Relaxed structures: LaNb2Al4

Films of LaNb2Al4 with (100) faces were cut to different thicknesses. Each has the bulk's composition, and bare surfaces. Indices refer to the conventional cell of the ordered crystal (I4/mmm). The in-plane lattice was held at the bulk's, and all atoms relaxed.

The (100) surface of LaNb2Al4 (I4/mmm), 3.5 Å film, relaxed in r2SCAN:
7
Lattice="7.0487 0 0 0 5.4673 0 0 0 15.7009" pbc="T T F"
Al 2.144 0 6.518
Al 4.905 0 6.518
Nb 0 1.186 7.85
La 3.524 2.734 7.85
Nb 0 4.281 7.85
Al 2.144 0 9.183
Al 4.905 0 9.183

The (100) surface of LaNb2Al4 (I4/mmm), 3.5 Å film, relaxed in PBEsol:
7
Lattice="7.0212 0 0 0 5.3663 0 0 0 15.7009" pbc="T T F"
Al 2.127 0 6.504
Al 4.894 0 6.504
Nb 0 1.186 7.85
La 3.511 2.683 7.85
Nb 0 4.181 7.85
Al 2.127 0 9.197
Al 4.894 0 9.197

The (100) surface of LaNb2Al4 (I4/mmm), 3.5 Å film, relaxed in r2SCAN+SOC:
7
Lattice="7.0473 0 0 0 5.4703 0 0 0 15.7009" pbc="T T F"
Al 2.143 0 6.518
Al 4.904 0 6.518
Nb 0 1.187 7.85
La 3.524 2.735 7.85
Nb 0 4.283 7.85
Al 2.143 0 9.183
Al 4.904 0 9.183

The (100) surface of LaNb2Al4 (I4/mmm), 7.0 Å film, relaxed in r2SCAN:
14
Lattice="7.0487 0 0 0 5.4673 0 0 0 19.2116" pbc="T T F"
Al 2.104 0 6.591
Al 4.945 0 6.591
La 3.524 2.734 7.575
Nb 0 1.324 7.898
Nb 0 4.143 7.898
Al 2.147 0 9.27
Al 4.902 0 9.27
Al 1.377 2.734 9.942
Al 5.671 2.734 9.942
Nb 3.524 1.41 11.314
Nb 3.524 4.058 11.314
La 0 0 11.636
Al 1.42 2.734 12.62
Al 5.628 2.734 12.62

The (100) surface of LaNb2Al4 (I4/mmm), 7.0 Å film, relaxed in PBEsol:
14
Lattice="7.0212 0 0 0 5.3663 0 0 0 19.2116" pbc="T T F"
Al 2.093 0 6.586
Al 4.928 0 6.586
La 3.511 2.683 7.62
Nb 0 1.319 7.902
Nb 0 4.048 7.902
Al 2.138 0 9.263
Al 4.883 0 9.263
Al 1.372 2.683 9.948
Al 5.649 2.683 9.948
Nb 3.511 1.365 11.31
Nb 3.511 4.002 11.31
La 0 0 11.591
Al 1.418 2.683 12.626
Al 5.603 2.683 12.626

The (100) surface of LaNb2Al4 (I4/mmm), 7.0 Å film, relaxed in r2SCAN+SOC:
14
Lattice="7.0473 0 0 0 5.4703 0 0 0 19.2116" pbc="T T F"
Al 2.104 0 6.592
Al 4.943 0 6.592
La 3.524 2.735 7.576
Nb 0 1.324 7.899
Nb 0 4.146 7.899
Al 2.146 0 9.27
Al 4.901 0 9.27
Al 1.377 2.735 9.942
Al 5.67 2.735 9.942
Nb 3.524 1.411 11.313
Nb 3.524 4.06 11.313
La 0 0 11.635
Al 1.42 2.735 12.62
Al 5.627 2.735 12.62

The (100) surface of LaNb2Al4 (I4/mmm), 10.5 Å film, relaxed in r2SCAN:
21
Lattice="7.0487 0 0 0 5.4673 0 0 0 22.7222" pbc="T T F"
Al 2.094 0 6.567
Al 4.954 0 6.567
La 3.524 2.734 7.545
Nb 0 1.324 7.907
Nb 0 4.144 7.907
Al 2.183 0 9.223
Al 4.865 0 9.223
Al 1.402 2.734 9.971
Al 5.647 2.734 9.971
La 0 0 11.361
Nb 3.524 1.348 11.361
Nb 3.524 4.12 11.361
Al 1.402 2.734 12.751
Al 5.647 2.734 12.751
Al 2.183 0 13.499
Al 4.865 0 13.499
Nb 0 1.324 14.815
Nb 0 4.144 14.815
La 3.524 2.734 15.178
Al 2.094 0 16.155
Al 4.954 0 16.155

The (100) surface of LaNb2Al4 (I4/mmm), 10.5 Å film, relaxed in PBEsol:
21
Lattice="7.0212 0 0 0 5.3663 0 0 0 22.7222" pbc="T T F"
Al 2.083 0 6.568
Al 4.938 0 6.568
La 3.511 2.683 7.593
Nb 0 1.318 7.923
Nb 0 4.048 7.923
Al 2.173 0 9.225
Al 4.848 0 9.225
Al 1.39 2.683 9.981
Al 5.631 2.683 9.981
La 0 0 11.361
Nb 3.511 1.322 11.361
Nb 3.511 4.044 11.361
Al 1.39 2.683 12.741
Al 5.631 2.683 12.741
Al 2.173 0 13.497
Al 4.848 0 13.497
Nb 0 1.318 14.799
Nb 0 4.048 14.799
La 3.511 2.683 15.129
Al 2.083 0 16.154
Al 4.938 0 16.154

The (100) surface of LaNb2Al4 (I4/mmm), 10.5 Å film, relaxed in r2SCAN+SOC:
21
Lattice="7.0473 0 0 0 5.4703 0 0 0 22.7222" pbc="T T F"
Al 2.095 0 6.569
Al 4.952 0 6.569
La 3.524 2.735 7.547
Nb 0 1.324 7.908
Nb 0 4.146 7.908
Al 2.183 0 9.223
Al 4.865 0 9.223
Al 1.402 2.735 9.971
Al 5.646 2.735 9.971
La 0 0 11.361
Nb 3.524 1.348 11.361
Nb 3.524 4.122 11.361
Al 1.402 2.735 12.751
Al 5.646 2.735 12.751
Al 2.183 0 13.499
Al 4.865 0 13.499
Nb 0 1.324 14.814
Nb 0 4.146 14.814
La 3.524 2.735 15.175
Al 2.095 0 16.154
Al 4.952 0 16.154

The (100) surface of LaNb2Al4 (I4/mmm), 14.0 Å film, relaxed in r2SCAN:
28
Lattice="7.0487 0 0 0 5.4673 0 0 0 26.2329" pbc="T T F"
Al 2.099 0 6.561
Al 4.95 0 6.561
La 3.524 2.734 7.524
Nb 0 1.326 7.904
Nb 0 4.141 7.904
Al 2.191 0 9.216
Al 4.858 0 9.216
Al 1.409 2.734 9.954
Al 5.639 2.734 9.954
La 0 0 11.346
Nb 3.524 1.353 11.363
Nb 3.524 4.114 11.363
Al 1.363 2.734 12.706
Al 5.686 2.734 12.706
Al 2.161 0 13.527
Al 4.887 0 13.527
Nb 0 1.38 14.87
La 3.524 2.734 14.887
Nb 0 4.087 14.87
Al 2.115 0 16.279
Al 4.934 0 16.279
Al 1.334 2.734 17.017
Al 5.715 2.734 17.017
Nb 3.524 1.407 18.329
Nb 3.524 4.06 18.329
La 0 0 18.709
Al 1.426 2.734 19.672
Al 5.623 2.734 19.672

The (100) surface of LaNb2Al4 (I4/mmm), 14.0 Å film, relaxed in PBEsol:
28
Lattice="7.0212 0 0 0 5.3663 0 0 0 26.2329" pbc="T T F"
Al 2.084 0 6.568
Al 4.937 0 6.568
La 3.511 2.683 7.574
Nb 0 1.316 7.927
Nb 0 4.05 7.927
Al 2.18 0 9.225
Al 4.841 0 9.225
Al 1.402 2.683 9.966
Al 5.619 2.683 9.966
La 0 0 11.344
Nb 3.511 1.326 11.371
Nb 3.511 4.04 11.371
Al 1.358 2.683 12.71
Al 5.664 2.683 12.71
Al 2.153 0 13.523
Al 4.868 0 13.523
Nb 0 1.357 14.862
La 3.511 2.683 14.889
Nb 0 4.009 14.862
Al 2.108 0 16.267
Al 4.913 0 16.267
Al 1.331 2.683 17.008
Al 5.69 2.683 17.008
Nb 3.511 1.367 18.306
Nb 3.511 3.999 18.306
La 0 0 18.659
Al 1.426 2.683 19.665
Al 5.595 2.683 19.665

The (100) surface of LaNb2Al4 (I4/mmm), 14.0 Å film, relaxed in r2SCAN+SOC:
28
Lattice="7.0473 0 0 0 5.4703 0 0 0 26.2329" pbc="T T F"
Al 2.099 0 6.563
Al 4.948 0 6.563
La 3.524 2.735 7.526
Nb 0 1.327 7.906
Nb 0 4.144 7.906
Al 2.19 0 9.217
Al 4.857 0 9.217
Al 1.409 2.735 9.954
Al 5.638 2.735 9.954
La 0 0 11.346
Nb 3.524 1.354 11.364
Nb 3.524 4.116 11.364
Al 1.363 2.735 12.706
Al 5.685 2.735 12.706
Al 2.161 0 13.527
Al 4.886 0 13.527
Nb 0 1.381 14.869
La 3.524 2.735 14.887
Nb 0 4.089 14.869
Al 2.114 0 16.279
Al 4.933 0 16.279
Al 1.333 2.735 17.016
Al 5.714 2.735 17.016
Nb 3.524 1.409 18.327
Nb 3.524 4.062 18.327
La 0 0 18.707
Al 1.425 2.735 19.67
Al 5.623 2.735 19.67
